Relaxed structures: Hf4AlC2Sb

In Hf4AlC2Sb, one Sb atom in 4 was replaced by Ge or Cd. All runs used one cell of 32 atoms, in which the atoms and the lattice relaxed.

Hf4AlC2Sb (P-6m2), relaxed in r2SCAN (VASP):
{"group": "P-6m2", "cell": {"a": 3.325, "c": 14.081}, "sites": [["Al", "1a", 0, 0, 0], ["C", "2i", "2/3", "1/3", 0.2514], ["Hf", "2g", 0, 0, 0.3374], ["Hf", "2h", "1/3", "2/3", 0.1636], ["Sb", "1d", "1/3", "2/3", 0.5]]}

Hf4AlC2Sb (P-6m2), relaxed in PBEsol (GPAW):
{"group": "P-6m2", "cell": {"a": 3.306, "c": 14.069}, "sites": [["Al", "1a", 0, 0, 0], ["C", "2i", "2/3", "1/3", 0.2512], ["Hf", "2g", 0, 0, 0.3381], ["Hf", "2h", "1/3", "2/3", 0.1635], ["Sb", "1d", "1/3", "2/3", 0.5]]}

Hf4AlC2Sb (P-6m2), relaxed in SOGGA (VASP):
{"group": "P-6m2", "cell": {"a": 3.285, "c": 14.075}, "sites": [["Al", "1a", 0, 0, 0], ["C", "2i", "2/3", "1/3", 0.251], ["Hf", "2g", 0, 0, 0.3378], ["Hf", "2h", "1/3", "2/3", 0.1637], ["Sb", "1d", "1/3", "2/3", 0.5]]}

Ge substituting for Sb in Hf4AlC2Sb (P-6m2), 1 in 4, relaxed in r2SCAN (VASP):
{"group": "P-6m2", "cell": {"a": 6.622, "c": 14.049}, "sites": [["Al", "1c", "1/3", "2/3", 0], ["Al", "3j", 0.3352, 0.1676, 0], ["C", "2i", "2/3", "1/3", 0.2536], ["C", "6n", 0.1666, 0.3331, 0.2522], ["Ge", "1b", 0, 0, 0.5], ["Hf", "2g", 0, 0, 0.1637], ["Hf", "2h", "1/3", "2/3", 0.3376], ["Hf", "6n", 0.3296, 0.1648, 0.3396], ["Hf", "6n", 0.5005, 0.0011, 0.1644], ["Sb", "3k", 0.0009, 0.5004, 0.5]]}

Ge substituting for Sb in Hf4AlC2Sb (P-6m2), 1 in 4, relaxed in PBEsol (GPAW):
{"group": "P-6m2", "cell": {"a": 6.579, "c": 14.059}, "sites": [["Al", "1c", "1/3", "2/3", 0], ["Al", "3j", 0.3343, 0.1672, 0], ["C", "2i", "2/3", "1/3", 0.2531], ["C", "6n", 0.1666, 0.3331, 0.2517], ["Ge", "1b", 0, 0, 0.5], ["Hf", "2g", 0, 0, 0.1635], ["Hf", "2h", "1/3", "2/3", 0.338], ["Hf", "6n", 0.33, 0.165, 0.3399], ["Hf", "6n", 0.5005, 0.001, 0.1641], ["Sb", "3k", 0.0007, 0.5003, 0.5]]}

Ge substituting for Sb in Hf4AlC2Sb (P-6m2), 1 in 4, relaxed in SOGGA (VASP):
{"group": "P-6m2", "cell": {"a": 6.537, "c": 14.065}, "sites": [["Al", "1c", "1/3", "2/3", 0], ["Al", "3j", 0.3344, 0.1672, 0], ["C", "2i", "2/3", "1/3", 0.2529], ["C", "6n", 0.1665, 0.3331, 0.2515], ["Ge", "1b", 0, 0, 0.5], ["Hf", "2g", 0, 0, 0.1637], ["Hf", "2h", "1/3", "2/3", 0.3377], ["Hf", "6n", 0.3299, 0.1649, 0.3397], ["Hf", "6n", 0.5005, 0.001, 0.1644], ["Sb", "3k", 0.0006, 0.5003, 0.5]]}

Cd substituting for Sb in Hf4AlC2Sb (P-6m2), 1 in 4, relaxed in r2SCAN (VASP):
{"group": "P-6m2", "cell": {"a": 6.608, "c": 14.263}, "sites": [["Al", "1c", "1/3", "2/3", 0], ["Al", "3j", 0.3329, 0.1665, 0], ["C", "2i", "2/3", "1/3", 0.2496], ["C", "6n", 0.1673, 0.3346, 0.2491], ["Cd", "1b", 0, 0, 0.5], ["Hf", "2g", 0, 0, 0.1617], ["Hf", "2h", "1/3", "2/3", 0.3343], ["Hf", "6n", 0.3304, 0.1652, 0.3336], ["Hf", "6n", 0.5001, 0.0003, 0.1618], ["Sb", "3k", 0.5013, 0.0026, 0.5]]}

Cd substituting for Sb in Hf4AlC2Sb (P-6m2), 1 in 4, relaxed in PBEsol (GPAW):
{"group": "P-6m2", "cell": {"a": 6.574, "c": 14.228}, "sites": [["Al", "1c", "1/3", "2/3", 0], ["Al", "3j", 0.3328, 0.1664, 0], ["C", "2i", "2/3", "1/3", 0.2495], ["C", "6n", 0.1672, 0.3344, 0.2492], ["Cd", "1b", 0, 0, 0.5], ["Hf", "2g", 0, 0, 0.162], ["Hf", "2h", "1/3", "2/3", 0.3352], ["Hf", "6n", 0.3308, 0.1654, 0.3346], ["Hf", "6n", 0.5001, 0.0002, 0.162], ["Sb", "3k", 0.5014, 0.0028, 0.5]]}

Cd substituting for Sb in Hf4AlC2Sb (P-6m2), 1 in 4, relaxed in SOGGA (VASP):
{"group": "P-6m2", "cell": {"a": 6.537, "c": 14.224}, "sites": [["Al", "1c", "1/3", "2/3", 0], ["Al", "3j", 0.3327, 0.1663, 0], ["C", "2i", "2/3", "1/3", 0.2493], ["C", "6n", 0.1672, 0.3344, 0.2491], ["Cd", "1b", 0, 0, 0.5], ["Hf", "2g", 0, 0, 0.1624], ["Hf", "2h", "1/3", "2/3", 0.335], ["Hf", "6n", 0.3311, 0.1655, 0.3343], ["Hf", "6n", 0.5001, 0.0001, 0.1622], ["Sb", "3k", 0.5014, 0.0028, 0.5]]}
